Relaxed structures: HfSn3S6Se2

In HfSn3S6Se2, one S atom in 12 (next to 3 Sn) was replaced by P, As or Br. All runs used one cell of 24 atoms, in which the atoms and the lattice relaxed.

P substituting for S (next to 3 Sn) in HfSn3S6Se2 (C2/m), 1 in 12, spin-polarized, relaxed in r2SCAN:
24
Lattice="-6.4652 3.8039 -0.0432 -6.4652 -3.8039 -0.0432 -2.0741 -3.8039 12.0534" pbc="T T T"
Hf -6.402 0 -0.021
S -7.554 -1.787 1.424
S -10.673 0 1.37
S -7.554 1.787 1.424
Se -4.246 0 1.592
Sn -8.638 0 2.945
Se -6.483 -3.804 4.406
S -3.215 -2.028 4.515
S -9.68 -1.776 4.472
S -6.558 0 4.525
Hf -4.286 -3.804 6.013
Sn -7.546 -1.858 5.988
Sn -7.546 1.858 5.988
P -8.457 -3.804 7.448
S -5.348 -1.984 7.438
S -11.813 -1.819 7.394
Se -8.617 0 7.616
Sn -6.4 -3.804 9.013
Se -10.642 -3.804 10.372
S -4.332 -3.804 10.538
S -7.423 -5.625 10.593
S -7.423 -1.983 10.593
Sn -11.745 -5.702 11.981
Sn -11.745 -1.906 11.981

P substituting for S (next to 3 Sn) in HfSn3S6Se2 (C2/m), 1 in 12, spin-polarized, relaxed in PBEsol (doubtful):
24
Lattice="-6.3672 3.7486 -0.069 -6.3672 -3.7486 -0.069 -1.9937 -3.7486 11.9248" pbc="T T T"
Hf -6.278 0 -0.041
S -10.542 0 1.324
S -7.414 -1.789 1.381
S -7.414 1.789 1.381
Se -4.188 0 1.605
Sn -8.494 0 2.886
Se -6.292 -3.749 4.269
S -3.174 -1.949 4.449
S -9.541 -1.799 4.38
S -6.429 0 4.462
Sn -7.407 -1.88 5.911
Hf -10.529 0 5.86
Sn -1.04 -1.868 5.98
S -5.207 -1.929 7.346
S -11.574 -1.819 7.277
P -8.415 -3.749 7.397
Se -8.479 0 7.552
Sn -6.291 -3.749 8.876
Se -10.395 -3.749 10.173
S -4.203 -3.749 10.387
S -7.293 -5.585 10.453
S -7.293 -1.913 10.453
Sn -11.513 -5.618 11.805
Sn -11.513 -1.879 11.805

As substituting for S (next to 3 Sn) in HfSn3S6Se2 (C2/m), 1 in 12, spin-polarized, relaxed in r2SCAN:
24
Lattice="-6.4544 3.8261 -0.0477 -6.4544 -3.8261 -0.0477 -2.0623 -3.8261 12.0744" pbc="T T T"
Hf -6.357 0 -0.006
S -10.646 0 1.345
S -7.531 -1.787 1.421
S -7.531 1.787 1.421
Se -4.208 0 1.594
Sn -8.628 0 2.937
Se -6.486 -3.826 4.423
S -3.214 -2.055 4.508
S -9.669 -1.771 4.46
S -6.543 0 4.528
Hf -4.276 -3.826 6.011
Sn -7.529 -1.853 5.991
Sn -7.529 1.853 5.991
S -5.332 -2.004 7.439
S -11.786 -1.822 7.392
As -8.583 -3.826 7.497
Se -8.604 0 7.618
Sn -6.383 -3.826 9.025
Se -10.582 -3.826 10.387
S -4.312 -3.826 10.548
S -7.39 -5.655 10.625
S -7.39 -1.997 10.625
Sn -11.701 -5.736 11.99
Sn -11.701 -1.916 11.99

As substituting for S (next to 3 Sn) in HfSn3S6Se2 (C2/m), 1 in 12, spin-polarized, relaxed in PBEsol (doubtful):
24
Lattice="-6.3957 3.7138 -0.0527 -6.3957 -3.7138 -0.0527 -2.034 -3.7138 12.0363" pbc="T T T"
Hf -6.294 0 -0.013
S -7.452 -1.781 1.414
S -10.588 0 1.374
S -7.452 1.781 1.414
Se -4.205 0 1.634
Sn -8.534 0 2.923
Se -6.305 -3.714 4.292
S -9.572 -1.785 4.446
S -3.177 -1.929 4.499
S -6.445 0 4.495
Sn -7.42 -1.866 5.936
Hf -10.606 0 5.923
Sn -1.024 -1.848 5.988
S -5.251 -1.909 7.414
S -11.646 -1.804 7.362
As -8.609 -3.714 7.532
Se -8.538 0 7.614
Sn -6.351 -3.714 8.995
Se -10.475 -3.714 10.33
S -4.268 -3.714 10.493
S -7.356 -5.547 10.593
S -7.356 -1.881 10.593
Sn -11.599 -5.563 11.955
Sn -11.599 -1.865 11.955

Br substituting for S (next to 3 Sn) in HfSn3S6Se2 (C2/m), 1 in 12, relaxed in r2SCAN:
24
Lattice="-6.5046 3.7972 -0.048 -6.5046 -3.7972 -0.048 -2.0781 -3.7972 12.119" pbc="T T T"
Sn -9.745 -1.897 -0.044
Hf -6.501 0 -0.03
Sn -9.745 1.897 -0.044
S -7.592 -1.799 1.417
S -10.745 0 1.431
S -7.592 1.799 1.417
Se -4.318 0 1.587
Sn -8.664 0 2.944
Se -6.485 -3.797 4.42
S -6.512 0 4.429
S -9.709 -1.792 4.511
S -3.204 -2.005 4.559
Sn -7.511 -1.815 5.928
Hf -10.794 0 5.949
Sn -7.511 1.815 5.928
S -11.942 -1.766 7.448
S -5.437 -2.031 7.496
Br -8.783 -3.797 7.594
Se -8.651 0 7.584
Sn -6.305 -3.797 9.149
Se -10.763 -3.797 10.479
S -7.452 -5.576 10.611
S -7.452 -2.019 10.611
S -4.275 -3.797 10.652

Br substituting for S (next to 3 Sn) in HfSn3S6Se2 (C2/m), 1 in 12, relaxed in PBEsol:
24
Lattice="-6.4259 3.7648 -0.0541 -6.4259 -3.7648 -0.0541 -2.0408 -3.7648 11.9989" pbc="T T T"
Sn -9.63 -1.883 -0.054
Sn -3.204 -1.882 0
Hf -6.422 0 -0.028
S -7.474 -1.809 1.403
S -10.642 0 1.423
S -7.474 1.809 1.403
Se -4.275 0 1.606
Sn -8.55 0 2.906
Se -6.396 -3.765 4.333
S -6.397 0 4.367
S -3.182 -1.962 4.505
S -9.608 -1.803 4.451
Sn -7.413 -1.802 5.868
Hf -10.655 0 5.865
Sn -7.413 1.802 5.868
S -5.339 -1.995 7.418
S -11.765 -1.769 7.364
Br -8.697 -3.765 7.521
Se -8.553 0 7.536
Sn -6.224 -3.765 9.051
Se -10.614 -3.765 10.337
S -7.378 -5.546 10.493
S -4.182 -3.765 10.534
S -7.378 -1.984 10.493
